Relaxed structures: LiAlSi

In LiAlSi, every Li atom was replaced by Na, K or In. Each began in the structure of LiAlSi, and the atoms and the lattice relaxed within its symmetry.

NaAlSi (F-43m), relaxed in PBEsol (VASP):
{"group": "F-43m", "cell": {"a": 6.245}, "sites": [["Al", "4a", 0, 0, 0], ["Na", "4b", 0, 0, 0.5], ["Si", "4d", 0.25, 0.25, 0.75]]}

NaAlSi (F-43m), relaxed in PBEsol+D3(BJ) (GPAW):
{"group": "F-43m", "cell": {"a": 6.166}, "sites": [["Al", "4a", 0, 0, 0], ["Na", "4b", 0, 0, 0.5], ["Si", "4d", 0.25, 0.25, 0.75]]}

KAlSi (F-43m), relaxed in PBEsol+D3(BJ) (GPAW):
{"group": "F-43m", "cell": {"a": 6.556}, "sites": [["Al", "4a", 0, 0, 0], ["K", "4b", 0, 0, 0.5], ["Si", "4d", 0.25, 0.25, 0.75]]}

InAlSi (F-43m), unstable to distortion according to a learned potential, relaxed in PBEsol+D3(BJ) (GPAW):
{"group": "F-43m", "cell": {"a": 6.288}, "sites": [["Al", "4a", 0, 0, 0], ["In", "4b", 0, 0, 0.5], ["Si", "4d", 0.25, 0.25, 0.75]]}

InAlSi (F-43m), held on the lattice of LiAlSi, relaxed in PBEsol (VASP):
{"group": "F-43m", "cell": {"a": 5.899}, "sites": [["Al", "4a", 0, 0, 0], ["In", "4b", 0, 0, 0.5], ["Si", "4d", 0.25, 0.25, 0.75]]}

InAlSi (F-43m), held on the lattice of LiAlSi, relaxed in PBEsol+D3(BJ) (GPAW):
{"group": "F-43m", "cell": {"a": 5.842}, "sites": [["Al", "4a", 0, 0, 0], ["In", "4b", 0, 0, 0.5], ["Si", "4d", 0.25, 0.25, 0.75]]}
